Crystal record: SrVO2S (P4/mmm)

The starting structure is that of SrVO3 (Pm-3m), with 1/3 of the O replaced by S in one ordered arrangement.

The geometry is from PBEsol (VASP, 520 eV cutoff) under symmetry constraints. Single-point runs followed with r2SCAN (VASP). Values from the machine-learned potential MACE-MPA-0 follow a separate relaxation.

Computing times, on virtual CPUs of a shared server
Method | k-points | One run
PBEsol (VASP) | 9×9×4 | 3.9 min on 4 CPUs
r2SCAN (VASP) | 9×9×4 | 11 min on 4 CPUs
MACE-MPA-0 | n/a | under 1 s on 1 CPU
One run is the wall time to compute the 10-atom cell from scratch, at fixed geometry with those k-points, plus any analysis of its bands, orbitals and charges, which differs between methods.

A machine-learned potential finds that this structure, once disturbed, distorts and gains at least 181 meV per atom. The density of states is a broadened average over interpolated bands, and can be 20% or more from the value at the Fermi level itself. The formation energy's elemental references include the S8 molecule. Bulk SrVO2S was computed with one antiparallel order, which can lower its symmetry. At its relaxed geometry under PBEsol, the parallel order ends about 30 meV per magnetic atom higher, and no other order was tried.

Property | Method and value
Formation energy (eV/atom) | PBEsol gives −2.163
Volume per atom (Å³) | PBEsol gives 14.20, MACE-MPA-0 gives 15.71
Bulk modulus (GPa) | MACE-MPA-0 gives 108
Density of states within 0.4 eV of E_F (states/eV per atom) | PBEsol gives 0.31, r2SCAN gives 0.25

It has no band gap in PBEsol, and the states at the Fermi level are mainly V d.

At 0 K, MACE-MPA-0 finds it unstable, with imaginary vibration at the zone centre (down to 233i cm⁻¹).

The crystal is tetragonal (P4/mmm). Its 10-atom cell in POSCAR format:
SrVO2S
1.0
3.888 0 0
0 3.888 0
0 0 9.394
O S V Sr
4 2 2 2
Direct
0.5 0 0.25
0 0.5 0.25
0.5 0 0.75
0 0.5 0.75
0.5 0.5 0
0.5 0.5 0.5
0.5 0.5 0.25
0.5 0.5 0.75
0 0 0
0 0 0.5